Relaxed structures: ZnAl2O4

The amount of Ga in ZnAl2O4 was varied, by putting it in place of one Zn atom in cells of 56 and 28 atoms. In each cell the atoms and the lattice relaxed.

Ga substituting for Zn in ZnAl2O4 (Fd-3m), 12.5% Ga, spin-polarized, relaxed in r2SCAN (VASP):
{"group": "P-43m", "cell": {"a": 8.103}, "sites": [["Al", "4e", 0.1249, 0.1249, 0.8751], ["Al", "12i", 0.1231, 0.3746, 0.6254], ["Ga", "1b", 0.5, 0.5, 0.5], ["O", "4e", 0.1106, 0.1106, 0.1106], ["O", "4e", 0.3608, 0.3608, 0.6392], ["O", "12i", 0.1107, 0.3896, 0.3896], ["O", "12i", 0.1397, 0.1397, 0.6393], ["Zn", "3d", 0, 0, 0.5], ["Zn", "4e", 0.2499, 0.2499, 0.2499]]}

Ga substituting for Zn in ZnAl2O4 (Fd-3m), 12.5% Ga, spin-polarized, relaxed in PBEsol (Quantum ESPRESSO):
{"group": "P-43m", "cell": {"a": 8.121}, "sites": [["Al", "4e", 0.125, 0.125, 0.875], ["Al", "12i", 0.1231, 0.3749, 0.6251], ["Ga", "1b", 0.5, 0.5, 0.5], ["O", "4e", 0.1109, 0.1109, 0.1109], ["O", "4e", 0.3629, 0.3629, 0.6371], ["O", "12i", 0.1112, 0.3893, 0.3893], ["O", "12i", 0.14, 0.14, 0.6387], ["Zn", "3d", 0, 0, 0.5], ["Zn", "4e", 0.2496, 0.2496, 0.2496]]}

Ga substituting for Zn in ZnAl2O4 (Fd-3m), 25% Ga, spin-polarized, relaxed in r2SCAN (VASP):
{"group": "P-4m2", "cell": {"a": 5.745, "c": 8.124}, "sites": [["Al", "4j", 0, 0.2474, 0.1262], ["Al", "4k", 0.2492, 0.5, 0.377], ["Ga", "1b", 0.5, 0.5, 0], ["O", "4j", 0, 0.2207, 0.8896], ["O", "4j", 0, 0.2788, 0.3611], ["O", "4k", 0.2182, 0.5, 0.1409], ["O", "4k", 0.2792, 0.5, 0.6106], ["Zn", "1d", 0, 0, 0.5], ["Zn", "2g", 0, 0.5, 0.7501]]}

Ga substituting for Zn in ZnAl2O4 (Fd-3m), 25% Ga, spin-polarized, relaxed in PBEsol (Quantum ESPRESSO):
{"group": "P-4m2", "cell": {"a": 5.758, "c": 8.139}, "sites": [["Al", "4j", 0, 0.2471, 0.1259], ["Al", "4k", 0.2494, 0.5, 0.377], ["Ga", "1b", 0.5, 0.5, 0], ["O", "4j", 0, 0.2215, 0.8893], ["O", "4j", 0, 0.2785, 0.3608], ["O", "4k", 0.2203, 0.5, 0.1394], ["O", "4k", 0.2786, 0.5, 0.611], ["Zn", "1d", 0, 0, 0.5], ["Zn", "2g", 0, 0.5, 0.7499]]}
